Computed properties of Ga2AlTe3 (C2/m)

The starting structure is a calculated one, made by putting other elements into a structure from the Materials Project or the Crystallography Open Database and relaxing it with the learned potential PET-OMat.

The geometry is from r2SCAN+D3(BJ) (our DFT code, 500 eV cutoff) under symmetry constraints. Single-point runs followed with the hybrid HSE06+D3(BJ) (VASP). Values from rVV10 (our DFT code) follow a separate relaxation.

Computing times, on virtual CPUs of a shared AMD EPYC server
Method | k-points | One run
r2SCAN+D3(BJ) (our DFT code) | 7×7×3 | 81 s on 2 CPUs
rVV10 (our DFT code) | 7×7×3 | 1.9 min on 1 CPU
r2SCAN+D3(BJ)+SOC (our DFT code) | 7×7×3 | 2 min on 6 CPUs
MVS (VASP) | 7×7×3 | not given
r2SCAN0 (our DFT code) | 4×4×2 | 2.7 min on 4 CPUs
HSE06+D3(BJ) (VASP) | 4×4×2 | not given
One run is the wall time to compute the 12-atom cell from scratch, at fixed geometry with those k-points, plus any analysis of its bands, orbitals and charges, which differs between methods.

Spin-orbit coupling is left out of the properties listed below, though the crystal holds Te.

data_Ga2AlTe3
_symmetry_space_group_name_H-M 'C2/m'
_symmetry_Int_Tables_number 12
_cell_length_a 17.777
_cell_length_b 4.091
_cell_length_c 10.636
_cell_angle_alpha 90
_cell_angle_beta 106.64
_cell_angle_gamma 90
loop_
_atom_site_label
_atom_site_fract_x
_atom_site_fract_y
_atom_site_fract_z
Al1 0.2569 0 0.7045
Ga1 0.0625 0 0.0847
Ga2 0.3575 0 0.5862
Te1 0.0435 0 0.3246
Te2 0.3416 0 0.3284
Te3 0.6529 0 0.0504

Band gap (eV): r2SCAN+D3(BJ) gives 1.56, HSE06+D3(BJ) gives 1.90, rVV10 gives 0.85
Formation energy (eV/atom): r2SCAN+D3(BJ) gives −0.435, rVV10 gives −0.359
Volume per atom (Å³): r2SCAN+D3(BJ) gives 30.88, rVV10 gives 31.65
Bulk modulus (GPa): rVV10 gives 25

In r2SCAN+D3(BJ) the gap is indirect; the valence edge is mainly Te p; the conduction edge is mainly Te p and Ga s. r2SCAN0 typically makes a semiconductor's gap 0.7 eV too wide. The hybrid r2SCAN0 in our DFT code disagrees on the band gap, giving 2.72 eV.

At 0 K, r2SCAN+D3(BJ) finds no imaginary vibration at the zone centre.